Relaxed structures: MgAg

In MgAg, a fraction x of the Ag atoms was replaced by Au. Every composition used one cell of 8 atoms with 4 of these sites, and the atoms and the lattice relaxed.

MgAg (Pm-3m), relaxed in vdW-DF-C09 (SIESTA):
{"group": "Pm-3m", "cell": {"a": 3.291}, "sites": [["Ag", "1a", 0, 0, 0], ["Mg", "1b", 0.5, 0.5, 0.5]]}

Mg4Ag3Au (Im-3m), relaxed in PBE (GPAW):
{"group": "Im-3m", "cell": {"a": 6.646}, "sites": [["Ag", "6b", 0, 0, 0.5], ["Au", "2a", 0, 0, 0], ["Mg", "8c", 0.25, 0.25, 0.25]]}

Mg2AgAu (P4/mmm), relaxed in PBE (GPAW):
{"group": "P4/mmm", "cell": {"a": 4.644, "c": 3.38}, "sites": [["Ag", "1c", 0.5, 0.5, 0], ["Au", "1a", 0, 0, 0], ["Mg", "2e", 0, 0.5, 0.5]]}

Mg2AgAu (P4/mmm), relaxed in TPSS (VASP):
{"group": "P4/mmm", "cell": {"a": 4.614, "c": 3.36}, "sites": [["Ag", "1c", 0.5, 0.5, 0], ["Au", "1a", 0, 0, 0], ["Mg", "2e", 0, 0.5, 0.5]]}

Mg2AgAu (P4/mmm), relaxed in vdW-DF-C09 (SIESTA):
{"group": "P4/mmm", "cell": {"a": 4.607, "c": 3.325}, "sites": [["Ag", "1c", 0.5, 0.5, 0], ["Au", "1a", 0, 0, 0], ["Mg", "2e", 0, 0.5, 0.5]]}

Mg4AgAu3 (Im-3m), relaxed in PBE (GPAW):
{"group": "Im-3m", "cell": {"a": 6.618}, "sites": [["Ag", "2a", 0, 0, 0], ["Au", "6b", 0, 0, 0.5], ["Mg", "8c", 0.25, 0.25, 0.25]]}

MgAu (Pm-3m), relaxed in TPSS (VASP):
{"group": "Pm-3m", "cell": {"a": 3.286}, "sites": [["Au", "1a", 0, 0, 0], ["Mg", "1b", 0.5, 0.5, 0.5]]}

MgAu (Pm-3m), relaxed in vdW-DF-C09 (SIESTA):
{"group": "Pm-3m", "cell": {"a": 3.274}, "sites": [["Au", "1a", 0, 0, 0], ["Mg", "1b", 0.5, 0.5, 0.5]]}
